Relaxed structures: Sc4La3BiO12

Biaxial strain was applied to Sc4La3BiO12 in the (001) plane. Positive strain is tensile. Indices refer to the conventional cell of the ordered crystal (P1). The atoms and the rest of the lattice relaxed, so that the only stress is the imposed one.

Sc4La3BiO12 (P1), relaxed in r2SCAN:
20
Lattice="2.8714 4.9737 0.0002 5.7469 -0.0059 0.0033 -2.8741 -1.6926 -9.4077" pbc="T T T"
Bi 0.301 2.325 -9.398
O 1.979 -0.851 -8.847
Sc 3.587 0.381 -8.116
O -0.502 1.456 -7.401
La 3.49 3.634 -6.855
O 2.47 1.409 -6.696
O -1.817 -1.024 -6.611
Sc 0.693 2.051 -5.797
O 0.387 0.187 -4.907
O 4.64 2.657 -4.892
La 3.638 0.401 -4.662
O 1.789 2.752 -4.127
Sc 3.553 3.697 -3.428
O 2.49 -0.424 -2.736
La 6.318 2.115 -2.227
O 3.815 2.159 -2.09
O -0.383 -0.134 -2.045
Sc 3.477 0.409 -1.117
O 6.561 3.444 -0.282
O 1.817 0.846 -0.034

Sc4La3BiO12 (P1), -2% biaxial strain in the (001) plane, relaxed in r2SCAN:
20
Lattice="2.8156 4.874 -0.0101 5.6324 -0.0041 -0.0063 -2.801 -1.6483 -9.5374" pbc="T T T"
O -0.967 -0.877 -9.48
Bi 0.367 2.233 -9.534
O 1.962 -0.843 -8.989
Sc 3.514 0.39 -8.246
O -0.452 1.417 -7.524
La 3.423 3.638 -6.989
O 2.411 1.414 -6.828
O -1.806 -0.957 -6.679
Sc 0.668 2.045 -5.888
O 0.374 0.221 -4.951
O 4.534 2.649 -4.999
La 3.512 0.432 -4.739
O 1.76 2.688 -4.208
Sc 3.483 3.637 -3.499
O 2.444 -0.4 -2.767
La 6.233 2.06 -2.291
O 3.728 2.106 -2.152
O -0.348 -0.156 -2.035
Sc 3.436 0.387 -1.127
O 6.431 3.324 -0.328

Sc4La3BiO12 (P1), -2% biaxial strain in the (001) plane, relaxed in PBEsol:
20
Lattice="2.8014 4.8511 -0.0104 5.5973 -0.0002 -0.0111 -2.7766 -1.6458 -9.4749" pbc="T T T"
O -0.952 -0.884 -9.407
O 1.94 -0.827 -8.926
Sc 3.492 0.379 -8.2
O -0.423 1.378 -7.482
La 3.406 3.618 -6.951
O 2.422 1.418 -6.778
O -1.795 -0.958 -6.627
Sc 0.674 2.026 -5.853
O 4.515 2.612 -4.953
O 0.379 0.198 -4.947
La 3.499 0.428 -4.721
O 1.76 2.657 -4.177
Sc 3.464 3.626 -3.481
O 2.438 -0.392 -2.76
La 6.191 2.066 -2.285
O -0.356 -0.12 -2.052
O 3.688 2.146 -2.079
Sc 3.414 0.397 -1.117
O 6.395 3.31 -0.336
Bi 3.159 3.836 -0.014

Sc4La3BiO12 (P1), -1% biaxial strain in the (001) plane, relaxed in r2SCAN:
20
Lattice="2.8443 4.9237 -0.0051 5.6899 -0.0042 -0.0013 -2.8384 -1.6703 -9.47" pbc="T T T"
O -1.011 -0.865 -9.457
Bi 0.337 2.277 -9.463
O 1.971 -0.85 -8.914
Sc 3.548 0.389 -8.179
O -0.466 1.413 -7.461
La 3.446 3.654 -6.922
O 2.44 1.42 -6.763
O -1.818 -0.987 -6.638
Sc 0.677 2.053 -5.841
O 4.586 2.662 -4.951
O 0.372 0.209 -4.923
La 3.565 0.433 -4.7
O 1.784 2.703 -4.166
Sc 3.519 3.668 -3.464
O 2.467 -0.408 -2.751
La 6.279 2.083 -2.258
O 3.779 2.13 -2.123
O -0.363 -0.15 -2.036
Sc 3.459 0.396 -1.122
O 6.498 3.382 -0.305

Sc4La3BiO12 (P1), -1% biaxial strain in the (001) plane, relaxed in PBEsol:
20
Lattice="2.83 4.9006 -0.0055 5.6544 -0.0002 -0.0054 -2.8149 -1.6669 -9.4045" pbc="T T T"
O 1.941 -0.83 -8.844
Sc 3.525 0.377 -8.13
O -0.437 1.371 -7.415
La 3.435 3.625 -6.875
O 2.454 1.414 -6.704
O -1.801 -0.997 -6.594
Sc 0.686 2.028 -5.802
O 0.38 0.181 -4.917
O 4.568 2.621 -4.901
La 3.56 0.418 -4.682
O 1.782 2.678 -4.13
Sc 3.503 3.655 -3.442
O 2.46 -0.395 -2.746
La 6.24 2.088 -2.241
O -0.377 -0.113 -2.055
O 3.745 2.181 -2.037
Sc 3.435 0.411 -1.113
O 6.451 3.379 -0.304
O 1.796 0.812 -0.012
Bi 3.162 3.906 -0.011

Sc4La3BiO12 (P1), +1% biaxial strain in the (001) plane, relaxed in r2SCAN:
20
Lattice="2.9018 5.0232 0.0062 5.8048 -0.0043 0.0078 -2.9107 -1.7171 -9.3471" pbc="T T T"
Bi 0.262 2.368 -9.335
O 1.988 -0.856 -8.779
Sc 3.627 0.376 -8.056
O -0.523 1.465 -7.342
La 3.525 3.629 -6.792
O -1.824 -1.06 -6.58
O 2.506 1.408 -6.632
Sc 0.708 2.049 -5.755
O 0.399 0.162 -4.893
O 4.699 2.654 -4.832
La 3.705 0.381 -4.627
O 1.805 2.786 -4.09
Sc 3.591 3.727 -3.393
O 2.515 -0.434 -2.721
La 6.357 2.152 -2.2
O -0.402 -0.117 -2.055
O 3.851 2.194 -2.049
Sc 3.493 0.427 -1.111
O 6.633 3.507 -0.26
O 1.81 0.884 -0.075

Sc4La3BiO12 (P1), +1% biaxial strain in the (001) plane, relaxed in PBEsol:
20
Lattice="2.8872 4.9996 0.0066 5.7687 -0.0002 0.0056 -2.8904 -1.7132 -9.2775" pbc="T T T"
O 1.948 -0.827 -8.704
Sc 3.602 0.361 -8.003
O -0.526 1.473 -7.285
La 3.547 3.553 -6.736
O -1.782 -1.093 -6.559
O 2.52 1.367 -6.55
Sc 0.728 2.009 -5.71
O 0.424 0.119 -4.896
O 4.689 2.59 -4.756
La 3.727 0.32 -4.606
O 1.784 2.802 -4.055
Sc 3.576 3.714 -3.367
O 2.511 -0.425 -2.714
La 6.305 2.174 -2.174
O -0.427 -0.067 -2.083
O 3.807 2.266 -1.944
Sc 3.463 0.453 -1.102
O 6.564 3.522 -0.244
O 1.753 0.91 -0.136
Bi 3.154 4.06 -0.009

Sc4La3BiO12 (P1), +2% biaxial strain in the (001) plane, relaxed in r2SCAN:
20
Lattice="2.9305 5.0729 0.0121 5.8623 -0.0043 0.0115 -2.9451 -1.7416 -9.2881" pbc="T T T"
O 1.996 -0.859 -8.713
Sc 3.668 0.366 -7.998
O -0.554 1.496 -7.282
La 3.574 3.604 -6.729
O -1.824 -1.102 -6.559
O 2.543 1.396 -6.564
Sc 0.729 2.042 -5.715
O 0.417 0.133 -4.884
O 4.761 2.644 -4.765
La 3.786 0.338 -4.593
O 1.813 2.835 -4.056
Sc 3.63 3.757 -3.359
O 2.541 -0.447 -2.706
La 6.392 2.194 -2.176
O -0.426 -0.096 -2.07
O 3.885 2.236 -2.004
Sc 3.505 0.449 -1.106
O 6.698 3.574 -0.237
O 1.798 0.93 -0.122
Bi 3.165 4.155 0.012

Sc4La3BiO12 (P1), +2% biaxial strain in the (001) plane, relaxed in PBEsol:
20
Lattice="2.9158 5.0491 0.0129 5.8258 -0.0002 0.0108 -2.9271 -1.7368 -9.2164" pbc="T T T"
O 1.958 -0.832 -8.636
Sc 3.64 0.354 -7.941
O -0.551 1.496 -7.227
La 3.588 3.538 -6.673
O -1.786 -1.131 -6.534
O 2.552 1.359 -6.484
Sc 0.744 2.008 -5.667
O 0.434 0.097 -4.878
O 4.746 2.592 -4.694
La 3.799 0.291 -4.569
O 1.793 2.845 -4.02
Sc 3.611 3.746 -3.331
O 2.536 -0.442 -2.696
O -0.448 -0.053 -2.091
La 6.336 2.214 -2.149
O 3.843 2.298 -1.91
Sc 3.478 0.469 -1.096
O 1.747 0.948 -0.173
O 6.629 3.584 -0.22
Bi 3.155 4.133 -0.005

Sc4La3BiO12 (P1), +2% biaxial strain in the (001) plane, other dimensions held, relaxed in r2SCAN:
20
Lattice="2.9305 5.0729 0.0002 5.8623 -0.0043 0.0041 -2.9334 -1.7264 -9.4069" pbc="T T T"
Bi 0.23 2.44 -9.399
O 2.01 -0.849 -8.829
Sc 3.686 0.385 -8.107
O -0.548 1.524 -7.381
La 3.587 3.62 -6.82
O 2.547 1.401 -6.654
O -1.807 -1.084 -6.641
Sc 0.731 2.059 -5.793
O 0.405 0.157 -4.931
O 4.752 2.674 -4.866
La 3.783 0.35 -4.663
O 1.805 2.846 -4.117
Sc 3.631 3.76 -3.417
O 2.551 -0.452 -2.744
La 6.401 2.197 -2.214
O -0.404 -0.116 -2.068
O 3.903 2.205 -2.09
Sc 3.508 0.443 -1.133
O 6.696 3.565 -0.259
O 1.806 0.93 -0.125

Sc4La3BiO12 (P1), +2% biaxial strain in the (001) plane, other dimensions held, relaxed in PBEsol:
20
Lattice="2.9158 5.0491 0.0002 5.8258 -0.0002 -0.0001 -2.9096 -1.7234 -9.3404" pbc="T T T"
O 1.977 -0.829 -8.759
Sc 3.663 0.369 -8.059
O -0.546 1.526 -7.327
La 3.6 3.554 -6.769
O -1.771 -1.106 -6.612
O 2.558 1.374 -6.588
Sc 0.749 2.024 -5.751
O 0.429 0.118 -4.933
O 4.739 2.613 -4.796
La 3.799 0.3 -4.643
O 1.786 2.858 -4.086
Sc 3.617 3.748 -3.392
O 2.546 -0.442 -2.739
La 6.348 2.213 -2.198
O -0.422 -0.068 -2.095
O 3.86 2.268 -1.995
Sc 3.48 0.464 -1.126
O 6.639 3.568 -0.256
O 1.762 0.942 -0.163
Bi 3.144 4.138 -0.01
